Crystal record: KYMn2O6 (P-6m2)

KYMn2O6 was derived from RbYMn2O6 (P-6m2; itself made from BaMnO3 by substitution) by replacing Rb by K.

Structure relaxed by PBE in the program VASP. Relaxed separately: the machine-learned potential SevenNet-l3i5.

Computing times, on virtual CPUs of a shared server
Method | k-points | One run
PBE (VASP) | 7×7×6 | 4.2 min on 2 CPUs
SevenNet-l3i5 | n/a | under 1 s on 1 CPU
One run is the wall time to compute the 10-atom cell from scratch, at fixed geometry with those k-points, plus any analysis of its bands, orbitals and charges, which differs between methods.

A machine-learned potential finds that this structure, once disturbed, distorts and gains at least 146 meV per atom. PBE often misses the gap of magnetic compounds like this one. The formation energy's elemental references include antiferromagnetic fcc Mn. The spins were started parallel, and another order may lie lower.

data_KYMn2O6
_symmetry_space_group_name_H-M 'P-6m2'
_symmetry_Int_Tables_number 187
_cell_length_a 5.338
_cell_length_b 5.338
_cell_length_c 4.843
_cell_angle_alpha 90
_cell_angle_beta 90
_cell_angle_gamma 120
loop_
_atom_site_label
_atom_site_fract_x
_atom_site_fract_y
_atom_site_fract_z
O1 0.3222 0.1611 0.5
O2 0.157 0.314 0
Mn1 0 0 0.2548
K1 0.3333 0.6667 0.5
Y1 0.6667 0.3333 0

At 0 K, SevenNet-l3i5 finds it unstable, with imaginary vibration at the zone centre (down to 268i cm⁻¹).

Property | Method and value
Formation energy (eV/atom) | PBE gives −1.961
Spin moment per atom (μB) | PBE gives 0.60
Volume per atom (Å³) | PBE gives 11.95, SevenNet-l3i5 gives 12.33

It has no band gap in PBE.